Relaxed structures: RuIr3O8

Biaxial strain was applied to RuIr3O8 in the (0001) plane. Positive strain is tensile. Indices refer to the conventional cell of the ordered crystal (R-3). On the cubic axes of the simpler crystal in which Ru and Ir aren't told apart, (0001) is of the type {111}. The atoms and the rest of the lattice relaxed, so that the only stress is the imposed one.

RuIr3O8 (R-3), -0.8% biaxial strain in the (0001) plane, relaxed in PBE (Quantum ESPRESSO):
{"group": "R-3", "cell": {"a": 6.895, "c": 8.554}, "sites": [["Ir", "9d", 0, 0.5, 0.5], ["O", "6c", 0, 0, 0.1497], ["O", "18f", 0.0337, 0.2649, 0.6169], ["Ru", "3b", 0, 0, 0.5]]}

RuIr3O8 (R-3), -1.6% biaxial strain in the (0001) plane, relaxed in PBE (Quantum ESPRESSO):
{"group": "R-3", "cell": {"a": 6.839, "c": 8.604}, "sites": [["Ir", "9d", 0, 0.5, 0.5], ["O", "6c", 0, 0, 0.1489], ["O", "18f", 0.0336, 0.2645, 0.6175], ["Ru", "3b", 0, 0, 0.5]]}

RuIr3O8 (R-3), -2.4% biaxial strain in the (0001) plane, relaxed in PBE (Quantum ESPRESSO):
{"group": "R-3", "cell": {"a": 6.784, "c": 8.654}, "sites": [["Ir", "9d", 0, 0.5, 0.5], ["O", "6c", 0, 0, 0.148], ["O", "18f", 0.0334, 0.2641, 0.6181], ["Ru", "3b", 0, 0, 0.5]]}

RuIr3O8 (R-3), -2.4% biaxial strain in the (0001) plane, other dimensions held, relaxed in PBE (Quantum ESPRESSO):
{"group": "R-3", "cell": {"a": 6.784, "c": 8.505}, "sites": [["Ir", "9d", 0, 0.5, 0.5], ["O", "6c", 0, 0, 0.1475], ["O", "18f", 0.032, 0.2637, 0.6178], ["Ru", "3b", 0, 0, 0.5]]}
